Computed properties of BaIr4Si4 (I4/m)

The starting structure is a calculated one from the Alexandria database (agm006041516).

We optimised the atoms and lattice with plane-wave r2SCAN in our DFT code, keeping the symmetry. For comparison we relaxed it with PBEsol (our DFT code) and the machine-learned potential SevenNet-l3i5.

Computing times, on virtual CPUs of a shared AMD EPYC server
Method | k-points | One run
r2SCAN (our DFT code) | 8×8×8 | 1.7 min on 1 CPU
r2SCAN (VASP) | 8×8×8 | not given
PBEsol (our DFT code) | 8×8×8 | 76 s on 1 CPU
r2SCAN+SOC (our DFT code) | 8×8×8 | 1.8 min on 2 CPUs
HSE06 (our DFT code) | 8×8×8 | 50 s on 12 CPUs
SevenNet-l3i5 | n/a | under 1 s on 1 CPU
One run is the wall time to compute the 9-atom cell from scratch, at fixed geometry with those k-points, plus any analysis of its bands, orbitals and charges, which differs between methods.

The density of states is a broadened average over interpolated bands, and can be 20% or more from the value at the Fermi level itself.

The crystal is tetragonal, I4/m (No. 87), with a = 8.815 Å, c = 4.081 Å. Its sites are Si 8h (0.223, 0.332, 0); Ba 2a (0, 0, 0); Ir 8h (0.414, 0.148, 0).

Property | r2SCAN | PBEsol | SevenNet-l3i5
Formation energy (eV/atom) | −0.824 | −0.768 | −0.772
Volume per atom (Å³) | 17.62 | 17.40 | 17.82
Bulk modulus (GPa) | n/a | 174 | 147
Density of states at E_F (states/eV per atom) | 0.30 | 0.33 | n/a
Shear modulus (GPa) | n/a | 61 | 45
Debye temperature from elasticity (K) | n/a | 306 | 264
Highest phonon at Γ (cm⁻¹) | n/a | 503 | 494

It has no band gap in r2SCAN. It has none in HSE06 either.

At 0 K, PBEsol finds no imaginary vibration at the zone centre.